Relaxed structures: ZnHgSTe

Films of ZnHgSTe with (11-20) faces were cut to different thicknesses. Each has the bulk's composition, and bare surfaces. Indices refer to the conventional cell of the ordered crystal (R3m). The in-plane lattice was held at the bulk's, and all atoms relaxed.

The (11-20) surface of ZnHgSTe (R3m), 4.3 Å film, relaxed in PBE (VASP):
8
Lattice="7.4068 -0.0022 0 -2.5137 7.0416 0 0 0 15.1547" pbc="T T F"
Te 1.142 4.567 6.193
S 5.858 0.944 6.42
Hg -1.155 3.357 7.193
Zn 1.461 6.971 7.23
Zn 2.718 3.451 7.925
Hg -2.411 6.878 7.962
S 4.601 4.465 8.734
Te 2.399 1.046 8.962

The (11-20) surface of ZnHgSTe (R3m), 6.5 Å film, relaxed in PBE (VASP):
12
Lattice="7.4068 -0.0022 0 -2.5137 7.0416 0 0 0 17.3093" pbc="T T F"
Te 1.335 4.464 6.285
S 5.975 0.856 6.426
Hg -1.094 3.317 6.927
Zn 1.457 6.977 6.955
Hg 7.058 0.011 8.655
Te 2.332 1.047 8.655
Zn 2.42 3.758 8.655
S 4.681 4.429 8.655
Hg -1.094 3.317 10.382
Zn 1.457 6.977 10.354
S 5.975 0.856 10.883
Te 1.335 4.464 11.024

The (11-20) surface of ZnHgSTe (R3m), 8.6 Å film, relaxed in PBE (VASP):
16
Lattice="7.4068 -0.0022 0 -2.5137 7.0416 0 0 0 19.464" pbc="T T F"
Te 1.275 4.457 6.198
S 5.959 0.921 6.39
Zn 1.521 6.924 7.033
Hg -1.114 3.371 7.114
Hg 4.772 6.928 8.278
Zn 2.486 3.672 8.42
Te 2.44 0.998 8.762
S 4.68 4.407 8.778
S 5.937 0.887 10.686
Te 1.183 4.519 10.702
Zn 3.743 0.151 11.044
Hg 6.029 3.407 11.186
Hg -2.371 6.891 12.35
Zn 2.778 3.403 12.431
S 4.702 4.441 13.074
Te 2.532 0.936 13.266
